Crystal record: Ti3SiC4 (P-6m2)

This crystal was modelled from Ge3SiC4 (P-6m2; itself made from C by substitution) by replacing Ge by Ti.

VASP relaxed the cell in r2SCAN+rVV10, with PBE PAW potentials (C, Si, Ti_sv), a 520 eV cutoff, Gaussian smearing of 0.1 eV. That geometry also served for RPA@r2SCAN (VASP). A copy was also relaxed with rev-vdW-DF2 (VASP).

Computing times, on virtual CPUs of a shared Intel Xeon server
Method | k-points | One run
r2SCAN+rVV10 (VASP) | 15×15×3 | not given
rev-vdW-DF2 (VASP) | 15×15×3 | not given
mBEEF (VASP) | 15×15×3 | not given
HSE06 (VASP) | 16×16×4 | not given
RPA@r2SCAN (VASP) | n/a | not given
PBEsol+DMFT (w2dynamics) | 16×16×6 | 20 min on 8 CPUs
One run is the wall time to compute the 8-atom cell from scratch, at fixed geometry with those k-points, plus any analysis of its bands, orbitals and charges, which differs between methods. HSE06 (VASP) takes its exact exchange from every second k-point along each axis. The RPA's time for a cell covers about twenty starts of its program, on the primitive cell and several k-meshes, which count as one run. DMFT's k-points and times are for primitive cells, which can have fewer atoms, and one run covers its bands and all the iterations of its loop.

The cell's proportions changed by 66% as it relaxed. A machine-learned potential finds that this structure, once disturbed, distorts and gains at least 671 meV per atom. The formation energy's elemental references include diamond-cubic C. The RPA's numerical error is about 5 meV per atom in a crystal with a clear gap and 15 in one without, or at times three times that, so it doesn't resolve smaller differences. The density of states is a broadened average over interpolated bands, and can be 20% or more from the value at the Fermi level itself.

The crystal is hexagonal (P-6m2). Its primitive cell in JSON:
{"lattice_angstrom": [[3.438, 0.0, 0.0], [-1.719, 2.9774, 0.0], [0.0, 0.0, 8.8763]], "species": ["C", "C", "C", "C", "Si", "Ti", "Ti", "Ti"], "fractional": [[0.0, 0.0, 0.2529], [0.3333, 0.6667, 0.0], [0.0, 0.0, 0.7471], [0.3333, 0.6667, 0.5], [0.0, 0.0, 0.5], [0.0, 0.0, 0.0], [0.6667, 0.3333, 0.264], [0.6667, 0.3333, 0.736]]}

In r2SCAN+rVV10 it is unstable against its elements.

Method | Formation energy (eV/atom) | Volume per atom (Å³) | Density of states at E_F (states/eV per atom)
r2SCAN+rVV10 | 0.128 | 11.36 | 0.14
rev-vdW-DF2 | 0.189 | 11.37 | 0.19
RPA@r2SCAN | 0.270 | n/a | n/a

It has no band gap in r2SCAN+rVV10, and the states at the Fermi level are mainly Ti d. It has none in HSE06 either. Dynamical mean-field theory (PBEsol+DMFT in w2dynamics; U = 3.7 eV and J = 0.57 eV on Ti d) describes the paramagnet at 600 K. Such results depend on U and J. The paramagnet is a Fermi liquid. It has a mass enhancement of 1.1 and no large unscreened d moment.